Relaxed structures: HfTi2TaSi4

Hydrostatic pressure was applied to HfTi2TaSi4. The atoms and the lattice relaxed at each pressure.

HfTi2TaSi4 (Pmmm), unstable to distortion according to a learned potential, relaxed in PBEsol (VASP):
{"group": "Pmmm", "cell": {"a": 3.629, "b": 4.464, "c": 7.531}, "sites": [["Hf", "1g", 0, 0.5, 0.5], ["Si", "2q", 0, 0, 0.2419], ["Si", "2t", 0.5, 0.5, 0.2388], ["Ta", "1d", 0.5, 0, 0.5], ["Ti", "1b", 0.5, 0, 0], ["Ti", "1e", 0, 0.5, 0]]}

HfTi2TaSi4 (Pmmm), at 4 GPa, relaxed in r2SCAN (VASP):
{"group": "Pmmm", "cell": {"a": 3.622, "b": 4.465, "c": 7.496}, "sites": [["Hf", "1g", 0, 0.5, 0.5], ["Si", "2q", 0, 0, 0.2424], ["Si", "2t", 0.5, 0.5, 0.2394], ["Ta", "1d", 0.5, 0, 0.5], ["Ti", "1b", 0.5, 0, 0], ["Ti", "1e", 0, 0.5, 0]]}

HfTi2TaSi4 (Pmmm), at 4 GPa, relaxed in PBEsol (VASP):
{"group": "Pmmm", "cell": {"a": 3.603, "b": 4.387, "c": 7.507}, "sites": [["Hf", "1g", 0, 0.5, 0.5], ["Si", "2q", 0, 0, 0.2411], ["Si", "2t", 0.5, 0.5, 0.2385], ["Ta", "1d", 0.5, 0, 0.5], ["Ti", "1b", 0.5, 0, 0], ["Ti", "1e", 0, 0.5, 0]]}

HfTi2TaSi4 (Pmmm), at 8 GPa, relaxed in r2SCAN (VASP):
{"group": "Pmmm", "cell": {"a": 3.596, "b": 4.393, "c": 7.477}, "sites": [["Hf", "1g", 0, 0.5, 0.5], ["Si", "2q", 0, 0, 0.2417], ["Si", "2t", 0.5, 0.5, 0.2392], ["Ta", "1d", 0.5, 0, 0.5], ["Ti", "1b", 0.5, 0, 0], ["Ti", "1e", 0, 0.5, 0]]}

HfTi2TaSi4 (Pmmm), at 8 GPa, relaxed in PBEsol (VASP):
{"group": "Pmmm", "cell": {"a": 3.58, "b": 4.326, "c": 7.48}, "sites": [["Hf", "1g", 0, 0.5, 0.5], ["Si", "2q", 0, 0, 0.2406], ["Si", "2t", 0.5, 0.5, 0.2383], ["Ta", "1d", 0.5, 0, 0.5], ["Ti", "1b", 0.5, 0, 0], ["Ti", "1e", 0, 0.5, 0]]}

HfTi2TaSi4 (Pmmm), at 12 GPa, relaxed in r2SCAN (VASP):
{"group": "Pmmm", "cell": {"a": 3.575, "b": 4.325, "c": 7.461}, "sites": [["Hf", "1g", 0, 0.5, 0.5], ["Si", "2q", 0, 0, 0.2411], ["Si", "2t", 0.5, 0.5, 0.2389], ["Ta", "1d", 0.5, 0, 0.5], ["Ti", "1b", 0.5, 0, 0], ["Ti", "1e", 0, 0.5, 0]]}

HfTi2TaSi4 (Pmmm), at 12 GPa, relaxed in PBEsol (VASP):
{"group": "Pmmm", "cell": {"a": 3.558, "b": 4.277, "c": 7.45}, "sites": [["Hf", "1g", 0, 0.5, 0.5], ["Si", "2q", 0, 0, 0.2402], ["Si", "2t", 0.5, 0.5, 0.2382], ["Ta", "1d", 0.5, 0, 0.5], ["Ti", "1b", 0.5, 0, 0], ["Ti", "1e", 0, 0.5, 0]]}

HfTi2TaSi4 (Pmmm), at 16 GPa, relaxed in r2SCAN (VASP):
{"group": "Pmmm", "cell": {"a": 3.556, "b": 4.27, "c": 7.439}, "sites": [["Hf", "1g", 0, 0.5, 0.5], ["Si", "2q", 0, 0, 0.2407], ["Si", "2t", 0.5, 0.5, 0.2388], ["Ta", "1d", 0.5, 0, 0.5], ["Ti", "1b", 0.5, 0, 0], ["Ti", "1e", 0, 0.5, 0]]}

HfTi2TaSi4 (Pmmm), at 16 GPa, relaxed in PBEsol (VASP):
{"group": "Pmmm", "cell": {"a": 3.537, "b": 4.233, "c": 7.421}, "sites": [["Hf", "1g", 0, 0.5, 0.5], ["Si", "2q", 0, 0, 0.2399], ["Si", "2t", 0.5, 0.5, 0.2381], ["Ta", "1d", 0.5, 0, 0.5], ["Ti", "1b", 0.5, 0, 0], ["Ti", "1e", 0, 0.5, 0]]}
